WCrSi2C4 (P3m1)

WCrSi2C4 was modelled from WMoSi2C4 (P3m1; itself made from SiC by substitution) by replacing Mo by Cr.

How was it computed?
Structure relaxed by r2SCAN in our DFT code. Relaxed separately: the hybrid HSE06 (our DFT code) and PBEsol (our DFT code).

Computing times, on virtual CPUs of a shared Intel Xeon server
Method | k-points | One run
r2SCAN (our DFT code) | 14×14×3 | 2.8 min on 2 CPUs
PBEsol (our DFT code) | 14×14×3 | 3.6 min on 1 CPU
OFR2 (VASP) | 14×14×3 | not given
r2SCAN (our DFT code, second run) | 14×14×3 | 3.3 min on 4 CPUs
HSE06 (our DFT code) | 11×11×3 | 3.5 min on 6 CPUs
HISS (our DFT code) | 11×11×3 | 2.4 min on 8 CPUs
PBEsol+DMFT (w2dynamics) | 16×16×4 | not given
One run is the wall time to compute the 8-atom cell from scratch, at fixed geometry with those k-points, plus any analysis of its bands, orbitals and charges, which differs between methods. DMFT's k-points and times are for primitive cells, which can have fewer atoms, and one run covers its bands and all the iterations of its loop.

r2SCAN tends to overstate a metal's moments. The formation energy's elemental references include diamond-cubic C. HSE06 tends to make a metal's bands too wide and its moments too large, so a GGA is often nearer to measurement. Bulk WCrSi2C4 was computed with parallel spins. At its relaxed geometry under PBEsol, the lower of two antiparallel starts ends within 15 meV per magnetic atom, so the true order is left open. That test may not hold for r2SCAN, which finds much larger moments.

Where are the atoms?
The crystal is trigonal (P3m1). Its primitive cell in JSON:
{"lattice_angstrom": [[0.0, 2.6946, 1.5557], [0.0, -2.6946, 1.5557], [10.749, 0.0, 0.0]], "species": ["C", "C", "C", "C", "Si", "Si", "Cr", "W"], "fractional": [[0.6667, 0.3333, 0.7492], [0.3333, 0.6667, 0.2598], [0.0, 0.0, 0.516], [0.0, 0.0, 0.9834], [0.6667, 0.3333, 0.9266], [0.0, 0.0, 0.6918], [0.3333, 0.6667, 0.4454], [0.0, 0.0, 0.1798]]}

What does the calculation predict?
Property | r2SCAN | HSE06 | PBEsol
Formation energy (eV/atom) | 0.122 | 0.256 | 0.211
Spin moment per atom (μB) | 0.29 | 0.30 | 0.11
Volume per atom (Å³) | 11.27 | 11.22 | 10.93
Bulk modulus (GPa) | n/a | n/a | 217

It has no band gap in r2SCAN, and the states at the Fermi level are mainly W d, Cr d and C p. It has none in HSE06 or HISS either. Dynamical mean-field theory (PBEsol+DMFT in w2dynamics; U = 4.5 eV and J = 0.7 eV on Cr d) describes the paramagnet at 600 K. Such results depend on U and J. The paramagnet is a metal whose quasiparticles are damped, so its mass enhancement is rough. It has a mass enhancement of 2.0 and unscreened d moments of up to 1.2 μB.

What is known of its stability?
At 0 K, r2SCAN finds no imaginary vibration at the zone centre. In r2SCAN it is unstable against its elements.